In3Ga4P4As3 (R3m)

The starting structure is that of GaP (F-43m), with 3/7 of the P replaced by As and 3/7 of the Ga replaced by In in one ordered arrangement.

Method
HSE06: hybrid DFT (VASP), gave the structure
r2SCAN: meta-GGA DFT (VASP), relaxed for itself
SevenNet-l3i5: machine-learned potential, relaxed for itself

Computing times, on virtual CPUs of a shared Intel Xeon server
Method | k-points | One run
HSE06 (VASP) | 3×3×3 | 18 min on 16 CPUs
r2SCAN (VASP) | 7×7×7 | 3.1 min on 12 CPUs
r2SCAN-L (VASP) | 7×7×7 | 3.2 min on 6 CPUs
SevenNet-l3i5 | n/a | under 1 s on 1 CPU
One run is the wall time to compute the 14-atom cell from scratch, at fixed geometry with those k-points, plus any analysis of its bands, orbitals and charges, which differs between methods. Semilocal runs correct the energies, forces and stresses of HSE06 (VASP) for a coarse k-mesh, and a single run's time leaves them out.

The formation energy's elemental references include orthorhombic P. The HSE06 k-mesh is coarse, which can put its gap about 0.1 eV off. A review of the runs doubts the band gap from HSE06 (VASP), as the cell may not be fully relaxed.

Structure
data_In3Ga4P4As3
_symmetry_space_group_name_H-M 'R3m'
_symmetry_Int_Tables_number 160
_cell_length_a 4.058
_cell_length_b 4.058
_cell_length_c 69.874
_cell_angle_alpha 90
_cell_angle_beta 90
_cell_angle_gamma 120
loop_
_atom_site_label
_atom_site_fract_x
_atom_site_fract_y
_atom_site_fract_z
P1 0 0 0.7494
P2 0 0 0.4602
P3 0 0 0.6086
P4 0 0 0.3251
Ga1 0 0 0.0021
Ga2 0 0 0.7155
Ga3 0 0 0.4264
Ga4 0 0 0.8559
As1 0 0 0.0373
As2 0 0 0.1777
As3 0 0 0.8909
In1 0 0 0.14
In2 0 0 0.5723
In3 0 0 0.2885

Properties
Band gap (eV): HSE06 gives 0.97, r2SCAN gives 0.51
Formation energy (eV/atom): HSE06 gives −0.390, r2SCAN gives −0.402, SevenNet-l3i5 gives −0.289
Volume per atom (Å³): HSE06 gives 23.73, r2SCAN gives 23.66, SevenNet-l3i5 gives 24.48
Bulk modulus (GPa): SevenNet-l3i5 gives 58

In HSE06 the gap is direct; the valence edge is mainly As p; the conduction edge is mainly Ga s and P s. Local-orbital LDA in the program SIESTA disagrees on the band gap, giving 0.03 eV. PBEsol in the program VASP disagrees on the band gap, giving 0.08 eV.

Stability
At 0 K, SevenNet-l3i5 finds no imaginary vibration in a supercell of 56 atoms.